Hexagonal VRu3B4 from first principles

The starting structure is that of HfIr3B4 (P63/m), with Hf replaced by V, and Ir replaced by Ru.

Method
VASP relaxed the atoms and the lattice in PBE, with PBE PAW potentials (B, V_pv, Ru_pv), a 520 eV cutoff, Gaussian smearing of 0.1 eV and 4×4×8 k-points along the computed cell's own vectors. The spins are collinear and spin–orbit coupling is left out, so no moment has an orbital part. An atom's moment is the part within a sphere round it, so the atoms' moments needn't add up to the cell's.

Computing times, on virtual CPUs of a shared server
Method | k-points | Work | Runs | Total CPU time
PBE (VASP) | 4×4×8 | 1 cell of 16 atoms, relaxed | 4 | 29 min
A total includes any relaxation, mostly from another method's geometry, and further runs for band edges, spin states, other properties or references, whose cells and meshes can differ.

The PBE formation energy is against the pure elements, each relaxed by the same method, and has no fitted corrections. In a test on known compounds, such values lay typically 0.05 eV per atom from measured enthalpies, and over 0.18 in one case of ten. It doesn't show whether the crystal is stable against other compounds.

Results
Net spin moment of the 16-atom cell: PBE gives 0.00 μB
Formation energy: PBE gives −0.257 eV/atom
Volume: PBE gives 10.04 Å³ per atom

In PBE the state given has no atom with a moment of 0.1 μB or more, and no gap or one of under 0.1 eV. Its spins started with sizes of 2.5 μB on V. The crystal was first relaxed from a start with parallel spins, and one other pattern of signs was then tried at that geometry. That ended with much the same moments as the first. An order that wasn't tried may lie lower. The relaxation kept the symmetry of the atoms and their starting spins. Any distortions of under 0.02 Å were then averaged out.

Structure
The crystal is hexagonal, P63/m (No. 176), with a = 7.263 Å, c = 3.516 Å. These and the sites are of the conventional cell, and the computed one has 16 atoms.

Element | Site | Position | Spin moment in PBE (μB)
B | 2b | 0, 0, 0 | 0.00
B | 6h | 0.0377, 0.5858, 1/4 | 0.00
V | 2d | 2/3, 1/3, 1/4 | 0.00
Ru | 6h | 0.0786, 0.3203, 1/4 | 0.00